Relaxed structures: TiRh

The crystal structure of TiRh was changed from P-6m2 to CsCl type or CuPt type. The composition was held, and the atoms and the lattice relaxed within each structure's symmetry.

TiRh (R-3m), relaxed in PBEsol (GPAW):
{"group": "R-3m", "cell": {"a": 2.927, "c": 12.049}, "sites": [["Rh", "3b", 0, 0, 0.5], ["Ti", "3a", 0, 0, 0]]}
